Crystal record: Mn2Zn2N (Cmmm)

This crystal was modelled from Mn2Co2N (Cmm2; itself made from Fe4N by substitution) by replacing Co by Zn.

Method
The geometry is from PBEsol (VASP, 520 eV cutoff) under symmetry constraints. Single-point runs followed with LDA (Quantum ESPRESSO). Values from the machine-learned potential MACE-MPA-0 follow a separate relaxation.

Computing times, on virtual CPUs of a shared server
Method | k-points | One run
PBEsol (VASP) | 8×8×12 | not given
LDA (Quantum ESPRESSO) | 8×8×12 | 2.9 min on 4 CPUs
MACE-MPA-0 | n/a | under 1 s on 1 CPU
One run is the wall time to compute the 5-atom cell from scratch, at fixed geometry with those k-points, plus any analysis of its bands, orbitals and charges, which differs between methods.

The cell's proportions changed by 31% as it relaxed. The density of states is a broadened average over interpolated bands, and can be 20% or more from the value at the Fermi level itself. The formation energy's elemental references include antiferromagnetic fcc Mn. Bulk Mn2Zn2N was computed with parallel spins. At its relaxed geometry under PBEsol, the lower of two antiparallel starts ends about 55 meV per magnetic atom lower, so the moment, gap and stability given are not the ground state's.

Structure
The crystal is orthorhombic (Cmmm). Its primitive cell in fractional coordinates:
a, b, c = 4.724, 4.724, 2.71 Å; α, β, γ = 90°, 90°, 67.68°
N 0 0 0.8
Mn 0.7544 0.2456 0.3
Mn 0.2456 0.7544 0.3
Zn 0.724 0.724 0.8
Zn 0.276 0.276 0.8

Properties
Property | PBEsol | MACE-MPA-0 | LDA
Formation energy (eV/atom) | −0.085 | −0.116 | n/a
Spin moment per atom (μB) | 0.68 | n/a | 0.59
Volume per atom (Å³) | 11.19 | 12.24 | n/a
Bulk modulus (GPa) | n/a | 88 | n/a
Density of states at E_F (states/eV per atom) | 0.74 | n/a | 0.87

It has no band gap in PBEsol, and the states at the Fermi level are mainly Mn d.

Stability
At 0 K, MACE-MPA-0 finds no imaginary vibration in a supercell of 80 atoms.